Relaxed structures: Cu2ZnSiSe2Te2

One point defect at a time was put into Cu2ZnSiSe2Te2: Te-on-Si antisite; Zn vacancy; Se vacancy. The perfect cell has 32 atoms. Its lattice was held, and the atoms relaxed.

Cu2ZnSiSe2Te2 (Fmm2), relaxed in PBEsol:
{"group": "Fmm2", "cell": {"a": 8.049, "b": 8.161, "c": 11.347}, "sites": [["Cu", "8b", 0.25, 0.25, 0.4995], ["Se", "8d", 0.2369, 0, 0.3912], ["Si", "4a", 0, 0, 0.2699], ["Te", "8c", 0, 0.2434, 0.1333], ["Zn", "4a", 0, 0, 0.7709]]}

A neutral Te-on-Si antisite in Cu2ZnSiSe2Te2 (Fmm2), 32-atom cell, relaxed in PBEsol:
32
Lattice="0 8.1614 0 8.0493 -4.0807 5.6737 8.0493 4.0807 -5.6737" pbc="T T T"
Te 8.101 6.089 -4.138
Te 8.126 10.197 -4.133
Zn 4.024 4.079 -2.657
Zn 12.074 4.14 -2.676
Si 4.023 8.171 -2.671
Si 8.084 4.064 -2.647
Zn 7.961 8.142 -2.57
Te 12.07 8.358 -2.384
Se 9.985 4.024 -1.261
Se 14.164 4.025 -1.261
Se 1.893 4.094 -1.306
Se 6.156 4.094 -1.307
Se 2.162 8.212 -1.281
Se 5.885 8.214 -1.281
Se 9.718 8.07 -0.977
Se 14.425 8.072 -0.978
Cu 2.011 2.084 -0.051
Cu 6.04 2.085 -0.051
Cu 1.968 6.145 -0.132
Cu 6.086 6.147 -0.135
Cu 10.009 2.013 0.023
Cu 14.14 2.015 0.023
Cu 9.993 5.984 0.063
Cu 14.156 5.986 0.063
Te 4.027 6.252 1.272
Te 4.026 2.14 1.425
Te 7.999 2.009 1.536
Te 12.075 2.087 1.46
Te 7.973 6.116 1.541
Te 12.074 6.07 1.455
Si 8.015 -0.017 3.027
Zn 8.135 4.061 3.105

A neutral Zn vacancy in Cu2ZnSiSe2Te2 (Fmm2), 32-atom cell, relaxed in PBEsol:
{"group": "Imm2", "cell": {"a": 8.161, "b": 16.099, "c": 11.347}, "sites": [["Cu", "8e", 0.2451, 0.127, 0.5063], ["Cu", "8e", 0.2498, 0.1174, 0.9937], ["Se", "4d", 0, 0.118, 0.1095], ["Se", "4d", 0, 0.1337, 0.6184], ["Se", "4d", 0, 0.374, 0.6053], ["Se", "4d", 0, 0.3825, 0.1121], ["Si", "2a", 0, 0, 0.2317], ["Si", "2b", 0, 0.5, 0.2407], ["Si", "4d", 0, 0.253, 0.7241], ["Te", "4c", 0.2304, 0, 0.8476], ["Te", "4c", 0.2435, 0, 0.3722], ["Te", "8e", 0.2419, 0.2498, 0.8682], ["Zn", "2b", 0, 0.5, 0.7312], ["Zn", "4d", 0, 0.2509, 0.2305]]}

A neutral Se vacancy in Cu2ZnSiSe2Te2 (Fmm2), 32-atom cell, relaxed in PBEsol:
31
Lattice="0 8.1614 0 8.0493 -4.0807 5.6737 8.0493 4.0807 -5.6737" pbc="T T T"
Te 8.034 6.24 -4.046
Te 8.072 10.176 -3.92
Zn 4.003 4.084 -2.683
Si 3.888 8.145 -2.701
Zn 11.986 4.107 -2.621
Si 8.03 4.176 -2.587
Zn 8.348 8.139 -2.052
Si 11.818 8.1 -2.104
Se 6.06 4.115 -1.251
Se 14.254 4.124 -1.289
Se 1.924 4.104 -1.248
Se 9.887 4.344 -1.193
Se 5.74 8.144 -1.215
Se 14.093 8.139 -1.22
Se 2.036 8.154 -1.22
Cu 10.078 6.737 -0.607
Cu 10.173 0.956 -0.373
Cu 5.984 2.052 -0.003
Cu 14.17 2.055 -0.044
Cu 2.01 2.051 0.078
Cu 1.996 6.126 0.122
Cu 5.928 6.12 0.081
Cu 14.188 6.125 0.076
Te 8.188 1.922 1.27
Te 12.007 2.039 1.305
Te 8.14 6.242 1.337
Te 11.987 6.086 1.363
Te 4.019 2.207 1.649
Te 3.969 5.946 1.752
Zn 8.098 4.076 2.91
Si 8.09 0.019 2.994
